Relaxed structures: V5Se4

In V5Se4, one V atom in 15 (12-fold site) was replaced by Li, Co or Zr. All runs used one cell of 27 atoms, in which the atoms and the lattice relaxed.

Li substituting for V (12-fold site) in V5Se4 (I4/m), 1 in 15, relaxed in PBEsol:
{"group": "I4/m", "cell": {"a": 9.157, "c": 9.883}, "sites": [["Li", "2a", 0, 0, 0], ["Se", "8h", 0.0597, 0.2692, 0], ["Se", "16i", 0.0592, 0.2817, 0.3354], ["V", "4e", 0, 0, 0.3395], ["V", "8h", 0.1238, 0.8048, 0.5], ["V", "16i", 0.1259, 0.8054, 0.1751]]}

Li substituting for V (12-fold site) in V5Se4 (I4/m), 1 in 15, relaxed in r2SCAN:
{"group": "I4/m", "cell": {"a": 9.225, "c": 10.098}, "sites": [["Li", "2a", 0, 0, 0], ["Se", "8h", 0.0628, 0.265, 0], ["Se", "16i", 0.0611, 0.2812, 0.3359], ["V", "4e", 0, 0, 0.3409], ["V", "8h", 0.1229, 0.8069, 0.5], ["V", "16i", 0.1251, 0.8066, 0.1776]]}

Li substituting for V (12-fold site) in V5Se4 (I4/m), 1 in 15, relaxed in HSE06:
{"group": "I4/m", "cell": {"a": 9.194, "c": 9.879}, "sites": [["Li", "2a", 0, 0, 0], ["Se", "8h", 0.0583, 0.2661, 0], ["Se", "16i", 0.0571, 0.2816, 0.3352], ["V", "4e", 0, 0, 0.342], ["V", "8h", 0.1267, 0.8028, 0.5], ["V", "16i", 0.1318, 0.8028, 0.1782]]}

Co substituting for V (12-fold site) in V5Se4 (I4/m), 1 in 15, relaxed in PBEsol:
{"group": "I4/m", "cell": {"a": 9.107, "c": 9.943}, "sites": [["Co", "2a", 0, 0, 0], ["Se", "8h", 0.0613, 0.2715, 0], ["Se", "16i", 0.0619, 0.2806, 0.3348], ["V", "4e", 0, 0, 0.3402], ["V", "8h", 0.1211, 0.8039, 0.5], ["V", "16i", 0.1183, 0.8093, 0.1712]]}

Co substituting for V (12-fold site) in V5Se4 (I4/m), 1 in 15, relaxed in HSE06:
{"group": "I4/m", "cell": {"a": 9.168, "c": 9.852}, "sites": [["Co", "2a", 0, 0, 0], ["Se", "8h", 0.0644, 0.2798, 0], ["Se", "16i", 0.0645, 0.2777, 0.3334], ["V", "4e", 0, 0, 0.3345], ["V", "8h", 0.1197, 0.8041, 0.5], ["V", "16i", 0.1177, 0.809, 0.1647]]}

Zr substituting for V (12-fold site) in V5Se4 (I4/m), 1 in 15, relaxed in PBEsol:
{"group": "I4/m", "cell": {"a": 9.306, "c": 9.781}, "sites": [["Se", "8h", 0.0614, 0.2844, 0], ["Se", "16i", 0.06, 0.2761, 0.3328], ["V", "4e", 0, 0, 0.3344], ["V", "8h", 0.1198, 0.8077, 0.5], ["V", "16i", 0.1251, 0.801, 0.169], ["Zr", "2a", 0, 0, 0]]}

Zr substituting for V (12-fold site) in V5Se4 (I4/m), 1 in 15, relaxed in r2SCAN:
{"group": "I4/m", "cell": {"a": 9.394, "c": 9.981}, "sites": [["Se", "8h", 0.0657, 0.2812, 0], ["Se", "16i", 0.0632, 0.2755, 0.3327], ["V", "4e", 0, 0, 0.3341], ["V", "8h", 0.1163, 0.8112, 0.5], ["V", "16i", 0.1227, 0.8023, 0.1711], ["Zr", "2a", 0, 0, 0]]}

Zr substituting for V (12-fold site) in V5Se4 (I4/m), 1 in 15, relaxed in HSE06:
{"group": "I4/m", "cell": {"a": 9.355, "c": 9.788}, "sites": [["Se", "8h", 0.0646, 0.2803, 0], ["Se", "16i", 0.0618, 0.2765, 0.3325], ["V", "4e", 0, 0, 0.3361], ["V", "8h", 0.1187, 0.808, 0.5], ["V", "16i", 0.1253, 0.7993, 0.1714], ["Zr", "2a", 0, 0, 0]]}
